Relaxed structures: LaIrGa3

In LaIrGa3, a fraction x of the La atoms was replaced by Ce. Every composition used one cell of 10 atoms with 2 of these sites, and the atoms and the lattice relaxed.

LaIrGa3 (Fmm2), relaxed in LDA (GPAW):
{"group": "Fmm2", "cell": {"a": 6.049, "b": 6.053, "c": 10.41}, "sites": [["Ga", "4a", 0, 0, 0.4048], ["Ga", "8b", 0.25, 0.25, 0.2536], ["Ir", "4a", 0, 0, 0.6357], ["La", "4a", 0, 0, 0.0012]]}

LaIrGa3 (Fmm2), relaxed in OFR2 (VASP):
{"group": "Fmm2", "cell": {"a": 6.093, "b": 6.105, "c": 10.433}, "sites": [["Ga", "4a", 0, 0, 0.404], ["Ga", "8b", 0.25, 0.25, 0.2537], ["Ir", "4a", 0, 0, 0.636], ["La", "4a", 0, 0, 0.0016]]}

LaCeIr2Ga6 (Amm2), relaxed in LDA (GPAW):
{"group": "Amm2", "cell": {"a": 5.973, "b": 5.974, "c": 10.472}, "sites": [["Ce", "2a", 0, 0, 0.0028], ["Ga", "2a", 0, 0, 0.5933], ["Ga", "2b", 0.5, 0, 0.0955], ["Ga", "8f", 0.2476, 0.248, 0.7449], ["Ir", "2a", 0, 0, 0.3654], ["Ir", "2b", 0.5, 0, 0.8663], ["La", "2b", 0.5, 0, 0.499]]}

LaCeIr2Ga6 (Amm2), relaxed in OFR2 (VASP):
{"group": "Amm2", "cell": {"a": 5.999, "b": 6.009, "c": 10.521}, "sites": [["Ce", "2a", 0, 0, 0.0031], ["Ga", "2a", 0, 0, 0.5944], ["Ga", "2b", 0.5, 0, 0.0961], ["Ga", "8f", 0.2472, 0.2481, 0.7444], ["Ir", "2a", 0, 0, 0.3659], ["Ir", "2b", 0.5, 0, 0.8663], ["La", "2b", 0.5, 0, 0.4988]]}

CeIrGa3 (Fmm2), relaxed in LDA (GPAW):
{"group": "Fmm2", "cell": {"a": 5.888, "b": 5.892, "c": 10.546}, "sites": [["Ce", "4a", 0, 0, 0.0024], ["Ga", "4a", 0, 0, 0.5937], ["Ga", "8b", 0.25, 0.25, 0.2435], ["Ir", "4a", 0, 0, 0.3679]]}

CeIrGa3 (Fmm2), relaxed in OFR2 (VASP):
{"group": "Fmm2", "cell": {"a": 5.913, "b": 5.914, "c": 10.6}, "sites": [["Ce", "4a", 0, 0, 0.0023], ["Ga", "4a", 0, 0, 0.5944], ["Ga", "8b", 0.25, 0.25, 0.243], ["Ir", "4a", 0, 0, 0.3682]]}
